Relaxed structures: GeTiO4

In GeTiO4, one Ti atom in 4 was replaced by Sc, V or Nb. All runs used one cell of 24 atoms, in which the atoms and the lattice relaxed.

Sc substituting for Ti in GeTiO4 (Cmmm), 1 in 4, relaxed in PBE (Quantum ESPRESSO):
{"group": "Immm", "cell": {"a": 6.482, "b": 6.577, "c": 11.801}, "sites": [["Ge", "4j", 0, 0.5, 0.127], ["Ge", "4j", 0, 0.5, 0.3768], ["O", "4g", 0, 0.3112, 0], ["O", "4h", 0, 0.3147, 0.5], ["O", "8l", 0, 0.3092, 0.2522], ["O", "8m", 0.198, 0, 0.1233], ["O", "8m", 0.2063, 0, 0.3651], ["Sc", "2c", 0, 0, 0.5], ["Ti", "2a", 0, 0, 0], ["Ti", "4i", 0, 0, 0.2504]]}

V substituting for Ti in GeTiO4 (Cmmm), 1 in 4, spin-polarized, relaxed in PBE (Quantum ESPRESSO):
{"group": "Immm", "cell": {"a": 6.459, "b": 6.471, "c": 11.659}, "sites": [["Ge", "4j", 0, 0.5, 0.124], ["Ge", "4j", 0, 0.5, 0.374], ["O", "4g", 0, 0.3087, 0], ["O", "4h", 0, 0.3049, 0.5], ["O", "8l", 0, 0.309, 0.2499], ["O", "8m", 0.1988, 0, 0.3765], ["O", "8m", 0.1994, 0, 0.125], ["Ti", "2a", 0, 0, 0], ["Ti", "4i", 0, 0, 0.2522], ["V", "2c", 0, 0, 0.5]]}

Nb substituting for Ti in GeTiO4 (Cmmm), 1 in 4, relaxed in PBE (Quantum ESPRESSO):
{"group": "Immm", "cell": {"a": 6.529, "b": 6.532, "c": 11.755}, "sites": [["Ge", "4j", 0, 0.5, 0.1249], ["Ge", "4j", 0, 0.5, 0.3725], ["Nb", "2c", 0, 0, 0.5], ["O", "4g", 0, 0.3096, 0], ["O", "4h", 0, 0.3111, 0.5], ["O", "8l", 0, 0.3086, 0.2497], ["O", "8m", 0.2016, 0, 0.1246], ["O", "8m", 0.2019, 0, 0.3742], ["Ti", "2a", 0, 0, 0], ["Ti", "4i", 0, 0, 0.2443]]}
